Relaxed structures: Pb3CdSn2S6

In Pb3CdSn2S6, every S atom was replaced by Se or Te. Each began in the structure of Pb3CdSn2S6, and the atoms and the lattice relaxed within its symmetry.

Pb3CdSn2S6 (Cmmm), unstable to distortion according to a learned potential, relaxed in PBEsol (GPAW):
{"group": "Cmmm", "cell": {"a": 5.795, "b": 17.174, "c": 5.792}, "sites": [["Cd", "2b", 0, 0.5, 0], ["Pb", "2d", 0, 0, 0.5], ["Pb", "4i", 0, 0.1651, 0], ["S", "2a", 0, 0, 0], ["S", "2c", 0, 0.5, 0.5], ["S", "4i", 0, 0.3477, 0], ["S", "4j", 0, 0.1706, 0.5], ["Sn", "4j", 0, 0.3376, 0.5]]}

Pb3CdSn2Se6 (Cmmm), held on the lattice of Pb3CdSn2S6, relaxed in r2SCAN (VASP):
{"group": "Cmmm", "cell": {"a": 5.876, "b": 17.41, "c": 5.874}, "sites": [["Cd", "2b", 0, 0.5, 0], ["Pb", "2d", 0, 0, 0.5], ["Pb", "4i", 0, 0.1675, 0], ["Se", "2a", 0, 0, 0], ["Se", "2c", 0, 0.5, 0.5], ["Se", "4i", 0, 0.3439, 0], ["Se", "4j", 0, 0.1711, 0.5], ["Sn", "4j", 0, 0.3366, 0.5]]}

Pb3CdSn2Se6 (Cmmm), held on the lattice of Pb3CdSn2S6, relaxed in PBEsol (GPAW):
{"group": "Cmmm", "cell": {"a": 5.795, "b": 17.174, "c": 5.792}, "sites": [["Cd", "2b", 0, 0.5, 0], ["Pb", "2d", 0, 0, 0.5], ["Pb", "4i", 0, 0.1679, 0], ["Se", "2a", 0, 0, 0], ["Se", "2c", 0, 0.5, 0.5], ["Se", "4i", 0, 0.3435, 0], ["Se", "4j", 0, 0.1715, 0.5], ["Sn", "4j", 0, 0.3364, 0.5]]}
